Relaxed structures: Sb2Te3

In Sb2Te3, one Sb atom in 14 was replaced by Ag or Au. All runs used one cell of 35 atoms, in which the atoms and the lattice relaxed.

Sb2Te3 (R-3m), relaxed in r2SCAN+D3(BJ) (our DFT code):
{"group": "R-3m", "cell": {"a": 4.282, "c": 30.898}, "sites": [["Sb", "6c", 0, 0, 0.3972], ["Te", "3a", 0, 0, 0], ["Te", "6c", 0, 0, 0.2146]]}

Sb2Te3 (R-3m), relaxed in rVV10 (our DFT code):
{"group": "R-3m", "cell": {"a": 4.395, "c": 30.571}, "sites": [["Sb", "6c", 0, 0, 0.3992], ["Te", "3a", 0, 0, 0], ["Te", "6c", 0, 0, 0.2112]]}

Sb2Te3 (R-3m), relaxed in r2SCAN+rVV10 (our DFT code):
{"group": "R-3m", "cell": {"a": 4.286, "c": 30.919}, "sites": [["Sb", "6c", 0, 0, 0.3973], ["Te", "3a", 0, 0, 0], ["Te", "6c", 0, 0, 0.2145]]}

Sb2Te3 (R-3m), relaxed in HSE06+D3(BJ) (our DFT code):
{"group": "R-3m", "cell": {"a": 4.207, "c": 30.008}, "sites": [["Sb", "6c", 0, 0, 0.3982], ["Te", "3a", 0, 0, 0], ["Te", "6c", 0, 0, 0.2124]]}

Ag substituting for Sb in Sb2Te3 (R-3m), 1 in 14, relaxed in r2SCAN+D3(BJ) (our DFT code):
{"group": "R3", "cell": {"a": 11.232, "c": 30.764}, "sites": [["Ag", "3a", 0, 0, 0.9718], ["Sb", "3a", 0, 0, 0.1727], ["Sb", "9b", 0.0469, 0.2411, 0.6368], ["Sb", "9b", 0.047, 0.2388, 0.8396], ["Sb", "9b", 0.1365, 0.7059, 0.1758], ["Sb", "9b", 0.1446, 0.7186, 0.9695], ["Te", "3a", 0, 0, 0.3575], ["Te", "3a", 0, 0, 0.57], ["Te", "3a", 0, 0, 0.7838], ["Te", "9b", 0.0462, 0.2375, 0.2375], ["Te", "9b", 0.0468, 0.2365, 0.452], ["Te", "9b", 0.0472, 0.2381, 0.0223], ["Te", "9b", 0.1404, 0.712, 0.3582], ["Te", "9b", 0.1427, 0.714, 0.7844], ["Te", "9b", 0.1481, 0.7138, 0.572]]}

Ag substituting for Sb in Sb2Te3 (R-3m), 1 in 14, relaxed in rVV10 (our DFT code):
{"group": "R3", "cell": {"a": 11.538, "c": 30.544}, "sites": [["Ag", "3a", 0, 0, 0.9706], ["Sb", "3a", 0, 0, 0.1717], ["Sb", "9b", 0.0476, 0.2392, 0.8384], ["Sb", "9b", 0.0479, 0.2408, 0.6384], ["Sb", "9b", 0.137, 0.7066, 0.1735], ["Sb", "9b", 0.1445, 0.7182, 0.9714], ["Te", "3a", 0, 0, 0.361], ["Te", "3a", 0, 0, 0.5701], ["Te", "3a", 0, 0, 0.7816], ["Te", "9b", 0.0451, 0.2368, 0.4488], ["Te", "9b", 0.0462, 0.2339, 0.0246], ["Te", "9b", 0.0477, 0.2385, 0.2377], ["Te", "9b", 0.1412, 0.7135, 0.3611], ["Te", "9b", 0.1433, 0.7146, 0.7818], ["Te", "9b", 0.1476, 0.7128, 0.5726]]}

Ag substituting for Sb in Sb2Te3 (R-3m), 1 in 14, relaxed in r2SCAN+rVV10 (our DFT code):
{"group": "R3", "cell": {"a": 11.241, "c": 30.801}, "sites": [["Ag", "3a", 0, 0, 0.9715], ["Sb", "3a", 0, 0, 0.1727], ["Sb", "9b", 0.047, 0.2411, 0.6368], ["Sb", "9b", 0.047, 0.2388, 0.8396], ["Sb", "9b", 0.1365, 0.7059, 0.1758], ["Sb", "9b", 0.1445, 0.7186, 0.9695], ["Te", "3a", 0, 0, 0.3575], ["Te", "3a", 0, 0, 0.57], ["Te", "3a", 0, 0, 0.7838], ["Te", "9b", 0.0463, 0.2376, 0.2375], ["Te", "9b", 0.0466, 0.2365, 0.4519], ["Te", "9b", 0.047, 0.2376, 0.0222], ["Te", "9b", 0.1405, 0.7121, 0.3582], ["Te", "9b", 0.1426, 0.7139, 0.7844], ["Te", "9b", 0.1482, 0.7137, 0.5721]]}

Ag substituting for Sb in Sb2Te3 (R-3m), 1 in 14, relaxed in HSE06+D3(BJ) (VASP):
{"group": "R3", "cell": {"a": 11.023, "c": 29.508}, "sites": [["Ag", "3a", 0, 0, 0.3136], ["Sb", "3a", 0, 0, 0.1146], ["Sb", "9b", 0.0397, 0.8034, 0.7781], ["Sb", "9b", 0.0511, 0.8101, 0.9815], ["Sb", "9b", 0.1386, 0.4254, 0.3147], ["Sb", "9b", 0.1408, 0.4279, 0.1139], ["Te", "3a", 0, 0, 0.5046], ["Te", "3a", 0, 0, 0.7154], ["Te", "3a", 0, 0, 0.9248], ["Te", "9b", 0.0453, 0.8077, 0.5914], ["Te", "9b", 0.0464, 0.8148, 0.38], ["Te", "9b", 0.0479, 0.8101, 0.1715], ["Te", "9b", 0.1429, 0.4298, 0.7148], ["Te", "9b", 0.1433, 0.4293, 0.9262], ["Te", "9b", 0.1437, 0.4306, 0.5037]]}

Au substituting for Sb in Sb2Te3 (R-3m), 1 in 14, relaxed in r2SCAN+D3(BJ) (our DFT code):
{"group": "R3", "cell": {"a": 11.239, "c": 30.626}, "sites": [["Au", "3a", 0, 0, 0.6829], ["Sb", "3a", 0, 0, 0.8874], ["Sb", "9b", 0.0471, 0.2389, 0.5541], ["Sb", "9b", 0.0476, 0.24, 0.3509], ["Sb", "9b", 0.1362, 0.7064, 0.8898], ["Sb", "9b", 0.144, 0.7168, 0.684], ["Te", "3a", 0, 0, 0.0731], ["Te", "3a", 0, 0, 0.2847], ["Te", "3a", 0, 0, 0.4981], ["Te", "9b", 0.0442, 0.2365, 0.1657], ["Te", "9b", 0.0455, 0.2302, 0.7354], ["Te", "9b", 0.0483, 0.2388, 0.9519], ["Te", "9b", 0.1418, 0.7144, 0.0731], ["Te", "9b", 0.1425, 0.7148, 0.4988], ["Te", "9b", 0.149, 0.7123, 0.2875]]}

Au substituting for Sb in Sb2Te3 (R-3m), 1 in 14, relaxed in rVV10 (our DFT code):
{"group": "R3", "cell": {"a": 11.558, "c": 30.377}, "sites": [["Au", "3a", 0, 0, 0.9685], ["Sb", "3a", 0, 0, 0.172], ["Sb", "9b", 0.0478, 0.2396, 0.6382], ["Sb", "9b", 0.0479, 0.239, 0.8388], ["Sb", "9b", 0.1379, 0.7085, 0.1729], ["Sb", "9b", 0.1437, 0.7164, 0.9715], ["Te", "3a", 0, 0, 0.3619], ["Te", "3a", 0, 0, 0.5707], ["Te", "3a", 0, 0, 0.7818], ["Te", "9b", 0.0426, 0.2372, 0.4482], ["Te", "9b", 0.0452, 0.2279, 0.0239], ["Te", "9b", 0.0495, 0.2392, 0.2377], ["Te", "9b", 0.1422, 0.7147, 0.3615], ["Te", "9b", 0.1429, 0.7152, 0.7819], ["Te", "9b", 0.1496, 0.7116, 0.5737]]}

Au substituting for Sb in Sb2Te3 (R-3m), 1 in 14, relaxed in r2SCAN+rVV10 (our DFT code):
{"group": "R3", "cell": {"a": 11.248, "c": 30.664}, "sites": [["Au", "3a", 0, 0, 0.4601], ["Sb", "3a", 0, 0, 0.2554], ["Sb", "9b", 0.0398, 0.8029, 0.9198], ["Sb", "9b", 0.0502, 0.8106, 0.1255], ["Sb", "9b", 0.141, 0.4266, 0.4586], ["Sb", "9b", 0.1416, 0.4278, 0.2554], ["Te", "3a", 0, 0, 0.0698], ["Te", "3a", 0, 0, 0.6448], ["Te", "3a", 0, 0, 0.8581], ["Te", "9b", 0.0455, 0.8159, 0.522], ["Te", "9b", 0.0479, 0.8086, 0.7364], ["Te", "9b", 0.0481, 0.8092, 0.3108], ["Te", "9b", 0.1408, 0.4301, 0.6439], ["Te", "9b", 0.1429, 0.4279, 0.8576], ["Te", "9b", 0.149, 0.437, 0.0741]]}

Au substituting for Sb in Sb2Te3 (R-3m), 1 in 14, relaxed in HSE06+D3(BJ) (VASP):
{"group": "R3", "cell": {"a": 11.01, "c": 29.515}, "sites": [["Au", "3a", 0, 0, 0.3154], ["Sb", "3a", 0, 0, 0.1138], ["Sb", "9b", 0.0415, 0.8047, 0.7787], ["Sb", "9b", 0.0498, 0.8097, 0.9817], ["Sb", "9b", 0.1396, 0.4264, 0.3144], ["Sb", "9b", 0.1413, 0.4289, 0.1134], ["Te", "3a", 0, 0, 0.5046], ["Te", "3a", 0, 0, 0.715], ["Te", "3a", 0, 0, 0.9242], ["Te", "9b", 0.0456, 0.8151, 0.3792], ["Te", "9b", 0.0466, 0.8078, 0.5908], ["Te", "9b", 0.05, 0.811, 0.1711], ["Te", "9b", 0.1416, 0.4301, 0.5047], ["Te", "9b", 0.1426, 0.4282, 0.7147], ["Te", "9b", 0.1485, 0.4341, 0.927]]}
